Tetragonal MgZnY4Sc2N2 from first principles

MgZnY4Sc2N2 was derived from MgY2ScN (P4/mmm) by replacing 50% of the Mg by Zn in an ordered pattern.

Structure relaxed by r2SCAN in a DFT program. Relaxed separately: the hybrid HSE06, PBEsol and the machine-learned potential SevenNet-l3i5.

Computing times, on virtual CPUs of a shared AMD EPYC server
Method | k-points | One run
r2SCAN | 6×6×6 | 52 s on 1 CPU
PBEsol | 6×6×6 | 27 s on 1 CPU
r2SCAN+D3(BJ) | 6×6×6 | 34 s on 1 CPU
HSE06 | 6×6×6 | 1.8 min on 6 CPUs
HSE12s | 6×6×6 | 1.8 min on 6 CPUs
SevenNet-l3i5 | n/a | under 1 s on 1 CPU
One run is the wall time to compute the 10-atom cell from scratch, at fixed geometry with those k-points, plus any analysis of its bands, orbitals and charges, which differs between methods.

A machine-learned potential finds that this structure, once disturbed, distorts and gains at least 9 meV per atom. HSE06 tends to make a metal's bands too wide and its moments too large, so a GGA is often nearer to measurement. The density of states is a broadened average over interpolated bands, and can be 20% or more from the value at the Fermi level itself.

data_MgZnY4Sc2N2
_symmetry_space_group_name_H-M 'I4/mmm'
_symmetry_Int_Tables_number 139
_cell_length_a 6.901
_cell_length_b 6.901
_cell_length_c 8.748
_cell_angle_alpha 90
_cell_angle_beta 90
_cell_angle_gamma 90
loop_
_atom_site_label
_atom_site_fract_x
_atom_site_fract_y
_atom_site_fract_z
N1 0 0.5 0.25
Zn1 0 0 0
Mg1 0 0 0.5
Sc1 0 0.5 0
Y1 0.25 0.25 0.25

Property | r2SCAN | HSE06 | PBEsol | SevenNet-l3i5
Formation energy (eV/atom) | −0.927 | −0.886 | −0.863 | −0.874
Volume per atom (Å³) | 20.83 | 20.84 | 20.20 | 21.12
Bulk modulus (GPa) | n/a | 88 | 88 | 78
Density of states within 0.4 eV of E_F (states/eV per atom) | 0.59 | 0.45 | 0.70 | n/a
Shear modulus (GPa) | n/a | 63 | 60 | 40
Debye temperature from elasticity (K) | n/a | 449 | 437 | 360

It has no band gap in r2SCAN, and the states at the Fermi level are mainly Y d and Sc d. It has none in HSE06 or HSE12s either.

At 0 K, r2SCAN finds it unstable, with imaginary vibration at the zone centre (down to 35i cm⁻¹), though the hybrid HSE12s in a DFT program finds no imaginary vibration at the zone centre.